Cr3Ag2Se6O18 (P-1)

The starting structure is that of Cu3Tl2Se6O18 (P-1), with Cu replaced by Cr, and Tl replaced by Ag.

Method
VASP relaxed the atoms and the lattice in PBE+U, with PBE PAW potentials (O, Cr_pv, Se, Ag), a 520 eV cutoff, Gaussian smearing of 0.05 eV, U = 3.7 eV on Cr d and 5×3×2 k-points along the computed cell's own vectors. r2SCAN was run once at that geometry, with no U, from the same starting spins. Its potential for Cr has the 3p shell in the core. The spins are collinear and spin–orbit coupling is left out, so no moment has an orbital part. An atom's moment is the part within a sphere round it, so the atoms' moments needn't add up to the cell's. In a test, such moments on V to Ni lay typically 0.2 to 0.4 μB from measured ordered moments. In a test, a search of spin orders like the one below ended with antiparallel spins for three in four known antiferromagnets, and with parallel ones for seven in eight ferromagnets.

Computing times, on virtual CPUs of a shared Intel Xeon server
Method | k-points | Work | Runs | Total CPU time
PBE+U (VASP) | 5×3×2 | 1 cell of 29 atoms, relaxed | 6 | 6.4 h
r2SCAN (VASP) | 5×3×2 | 1 cell of 29 atoms, fixed geometry | 1 | 2.7 h
A total includes any relaxation, mostly from another method's geometry, and further runs for band edges, spin states, other properties or references, whose cells and meshes can differ.

The atoms moved far, or the cell changed much in shape, as it relaxed. So its bonds may not be those of the starting structure. In a metal, r2SCAN tends to overstate moments. The PBE+U formation energy is against the pure elements, each relaxed by the same method but with no U on Cr. It includes the fitted corrections of Wang et al. (2021) that the Materials Project uses: −0.687 eV for each O and −1.999 eV for each Cr. In a test on known compounds, such values lay typically 0.05 eV per atom from measured enthalpies, and over 0.18 in one case of ten. It doesn't show whether the crystal is stable against other compounds.

Structure
The crystal is triclinic (P-1). Its 29-atom cell in POSCAR format:
Cr3Ag2Se6O18
1.0
5.0094 0.1545 0.1108
2.1609 8.9054 -0.0022
1.7734 3.3478 10.1814
O Cr Se Ag
18 3 6 2
Direct
0.8612 0.646 0.9528
0.4976 0.5351 0.6268
0.2933 0.1237 0.9374
0.9993 0.0289 0.1734
0.1388 0.354 0.0472
0.5024 0.4649 0.3732
0.9466 0.535 0.2196
0.294 0.7751 0.0387
0.7067 0.8763 0.0626
0.4374 0.5696 0.8765
0.4522 0.0526 0.6524
0.5626 0.4304 0.1235
0.9656 0.2484 0.6168
0.5478 0.9474 0.3476
0.0344 0.7516 0.3832
0.0007 0.9711 0.8266
0.0534 0.465 0.7804
0.706 0.2249 0.9613
0.2034 0.5627 0.0536
0.7966 0.4373 0.9464
0 0 0
0.6074 0.8296 0.9399
0.8911 0.9503 0.3447
0.1089 0.0497 0.6553
0.2492 0.6083 0.7307
0.7508 0.3917 0.2693
0.3926 0.1704 0.0601
0.4736 0.2941 0.6299
0.5264 0.7059 0.3701

Spin moments in μB, in the same order of atoms:
PBE+U: −0.03 −0.02 −0.01 −0.01 −0.03 −0.02 −0.01 −0.03 −0.01 −0.03 −0.05 −0.03 −0.06 −0.05 −0.06 −0.01 −0.01 −0.03 2.94 2.94 2.93 0.03 0.00 0.00 0.02 0.02 0.03 −0.14 −0.14
r2SCAN: −0.02 −0.04 0.00 0.00 −0.02 −0.04 0.00 −0.02 0.00 −0.01 −0.09 −0.01 −0.10 −0.09 −0.10 0.00 0.00 −0.02 2.87 2.87 2.86 0.04 0.01 0.01 0.02 0.02 0.04 −0.24 −0.24

Results
Net spin moment of the 29-atom cell: PBE+U gives 8.40 μB, r2SCAN gives 8.01 μB
Formation energy: PBE+U gives −1.388 eV/atom
Volume: PBE+U gives 15.51 Å³ per atom

In PBE+U the state given has parallel spins, and no gap or one of under 0.1 eV. Its spins started with sizes of 4 μB on Cr. The crystal was first relaxed from a start with parallel spins, and two other patterns of signs were then tried at that geometry. The first state is the one given. The nearest other had antiparallel spins that don't cancel, with a net moment of 2.70 μB for this cell, and lay 4 meV per atom of Cr above it. So small a difference leaves the true order open. The relaxation kept the symmetry of the atoms and their starting spins. Any distortions of under 0.02 Å were then averaged out.